Relaxed structures: TaMoIrPt

In TaMoIrPt, every Ir atom was replaced by Cu or Zn. Each began in the structure of TaMoIrPt, and the atoms and the lattice relaxed within its symmetry.

TaMoIrPt (Pmmm), relaxed in PBEsol (our DFT code):
{"group": "Pmmm", "cell": {"a": 3.901, "b": 3.909, "c": 3.979}, "sites": [["Ir", "1d", 0.5, 0, 0.5], ["Mo", "1f", 0.5, 0.5, 0], ["Pt", "1g", 0, 0.5, 0.5], ["Ta", "1a", 0, 0, 0]]}

TaMoIrPt (Pmmm), relaxed in optB88-vdW (VASP):
{"group": "Pmmm", "cell": {"a": 3.948, "b": 3.957, "c": 4.025}, "sites": [["Ir", "1d", 0.5, 0, 0.5], ["Mo", "1f", 0.5, 0.5, 0], ["Pt", "1g", 0, 0.5, 0.5], ["Ta", "1a", 0, 0, 0]]}

TaMoIrPt (Pmmm), relaxed in r2SCAN+SOC (our DFT code):
{"group": "Pmmm", "cell": {"a": 3.923, "b": 3.927, "c": 3.994}, "sites": [["Ir", "1d", 0.5, 0, 0.5], ["Mo", "1f", 0.5, 0.5, 0], ["Pt", "1g", 0, 0.5, 0.5], ["Ta", "1a", 0, 0, 0]]}

TaMoIrPt (Pmmm), relaxed in MS-PBEl (VASP):
{"group": "Pmmm", "cell": {"a": 3.904, "b": 3.911, "c": 3.982}, "sites": [["Ir", "1d", 0.5, 0, 0.5], ["Mo", "1f", 0.5, 0.5, 0], ["Pt", "1g", 0, 0.5, 0.5], ["Ta", "1a", 0, 0, 0]]}

TaMoCuPt (Pmmm), relaxed in optB88-vdW (VASP):
{"group": "Pmmm", "cell": {"a": 3.788, "b": 3.973, "c": 4.061}, "sites": [["Cu", "1g", 0, 0.5, 0.5], ["Mo", "1f", 0.5, 0.5, 0], ["Pt", "1d", 0.5, 0, 0.5], ["Ta", "1a", 0, 0, 0]]}

TaMoCuPt (Pmmm), relaxed in r2SCAN+SOC (our DFT code):
{"group": "Pmmm", "cell": {"a": 3.762, "b": 3.948, "c": 4.026}, "sites": [["Cu", "1g", 0, 0.5, 0.5], ["Mo", "1f", 0.5, 0.5, 0], ["Pt", "1d", 0.5, 0, 0.5], ["Ta", "1a", 0, 0, 0]]}

TaMoZnPt (Pmmm), relaxed in PBEsol (our DFT code):
{"group": "Pmmm", "cell": {"a": 3.426, "b": 4.105, "c": 4.315}, "sites": [["Mo", "1f", 0.5, 0.5, 0], ["Pt", "1d", 0.5, 0, 0.5], ["Ta", "1a", 0, 0, 0], ["Zn", "1g", 0, 0.5, 0.5]]}

TaMoZnPt (Pmmm), relaxed in optB88-vdW (VASP):
{"group": "Pmmm", "cell": {"a": 3.462, "b": 4.162, "c": 4.371}, "sites": [["Mo", "1f", 0.5, 0.5, 0], ["Pt", "1d", 0.5, 0, 0.5], ["Ta", "1a", 0, 0, 0], ["Zn", "1g", 0, 0.5, 0.5]]}

TaMoZnPt (Pmmm), relaxed in r2SCAN+SOC (our DFT code):
{"group": "Pmmm", "cell": {"a": 3.425, "b": 4.15, "c": 4.335}, "sites": [["Mo", "1f", 0.5, 0.5, 0], ["Pt", "1d", 0.5, 0, 0.5], ["Ta", "1a", 0, 0, 0], ["Zn", "1g", 0, 0.5, 0.5]]}

TaMoZnPt (Pmmm), relaxed in MS-PBEl (VASP):
{"group": "Pmmm", "cell": {"a": 3.447, "b": 4.119, "c": 4.311}, "sites": [["Mo", "1f", 0.5, 0.5, 0], ["Pt", "1d", 0.5, 0, 0.5], ["Ta", "1a", 0, 0, 0], ["Zn", "1g", 0, 0.5, 0.5]]}

TaMoCuPt (Pmmm), held on the lattice of TaMoIrPt, relaxed in r2SCAN (our DFT code):
{"group": "Pmmm", "cell": {"a": 3.922, "b": 3.93, "c": 3.997}, "sites": [["Cu", "1d", 0.5, 0, 0.5], ["Mo", "1f", 0.5, 0.5, 0], ["Pt", "1g", 0, 0.5, 0.5], ["Ta", "1a", 0, 0, 0]]}

TaMoCuPt (Pmmm), held on the lattice of TaMoIrPt, relaxed in PBEsol (our DFT code):
{"group": "Pmmm", "cell": {"a": 3.901, "b": 3.909, "c": 3.979}, "sites": [["Cu", "1d", 0.5, 0, 0.5], ["Mo", "1f", 0.5, 0.5, 0], ["Pt", "1g", 0, 0.5, 0.5], ["Ta", "1a", 0, 0, 0]]}

TaMoCuPt (Pmmm), held on the lattice of TaMoIrPt, relaxed in optB88-vdW (VASP):
{"group": "Pmmm", "cell": {"a": 3.948, "b": 3.957, "c": 4.025}, "sites": [["Cu", "1d", 0.5, 0, 0.5], ["Mo", "1f", 0.5, 0.5, 0], ["Pt", "1g", 0, 0.5, 0.5], ["Ta", "1a", 0, 0, 0]]}

TaMoCuPt (Pmmm), held on the lattice of TaMoIrPt, relaxed in r2SCAN+SOC (our DFT code):
{"group": "Pmmm", "cell": {"a": 3.923, "b": 3.927, "c": 3.994}, "sites": [["Cu", "1d", 0.5, 0, 0.5], ["Mo", "1f", 0.5, 0.5, 0], ["Pt", "1g", 0, 0.5, 0.5], ["Ta", "1a", 0, 0, 0]]}
